Pt5Cd (P4/mmm)

This crystal was derived from Pt5Ag (P4/mmm) by replacing Ag by Cd.

We optimised the atoms and lattice with plane-wave r2SCAN in our DFT code, keeping the symmetry. For comparison we relaxed it with the hybrid HSE06 (our DFT code), PBEsol (our DFT code) and the machine-learned potential MACE-MPA-0.

Computing times, on virtual CPUs of a shared AMD EPYC server
Method | k-points | One run
r2SCAN (our DFT code) | 14×14×3 | 60 s on 1 CPU
r2SCAN (VASP) | 14×14×3 | not given
PBEsol (our DFT code) | 14×14×3 | 44 s on 1 CPU
TPSS (VASP) | 14×14×3 | not given
OFR2 (VASP) | 14×14×3 | not given
HSE06 (our DFT code) | 11×11×3 | 32 s on 6 CPUs
HSE12 (our DFT code) | 11×11×3 | 46 s on 6 CPUs
MACE-MPA-0 | n/a | under 1 s on 1 CPU
One run is the wall time to compute the 6-atom cell from scratch, at fixed geometry with those k-points, plus any analysis of its bands, orbitals and charges, which differs between methods.

HSE06 tends to make a metal's bands too wide and its moments too large, so a GGA is often nearer to measurement. The density of states is a broadened average over interpolated bands, and can be 20% or more from the value at the Fermi level itself.

data_Pt5Cd
_symmetry_space_group_name_H-M 'P4/mmm'
_symmetry_Int_Tables_number 123
_cell_length_a 2.816
_cell_length_b 2.816
_cell_length_c 11.96
_cell_angle_alpha 90
_cell_angle_beta 90
_cell_angle_gamma 90
loop_
_atom_site_label
_atom_site_fract_x
_atom_site_fract_y
_atom_site_fract_z
Cd1 0.5 0.5 0.5
Pt1 0 0 0
Pt2 0 0 0.3267
Pt3 0.5 0.5 0.1616

At 0 K, r2SCAN finds no imaginary vibration at the zone centre, though the hybrid HSE12 in our DFT code finds it unstable, with imaginary vibration at the zone centre (down to 53i cm⁻¹).

Property | r2SCAN | HSE06 | PBEsol | MACE-MPA-0
Formation energy (eV/atom) | −0.118 | −0.147 | −0.093 | −0.096
Volume per atom (Å³) | 15.81 | 15.73 | 15.53 | 16.23
Bulk modulus (GPa) | n/a | n/a | 240 | 209
Density of states at E_F (states/eV per atom) | 1.20 | 0.77 | 1.28 | n/a
Shear modulus (GPa) | n/a | n/a | 62 | 56
Debye temperature from elasticity (K) | n/a | n/a | 241 | 231
Highest phonon at Γ (cm⁻¹) | 182 | 188 | 188 | 170

It has no band gap in r2SCAN, and the states at the Fermi level are mainly Pt d. It has none in HSE06 or HSE12 either.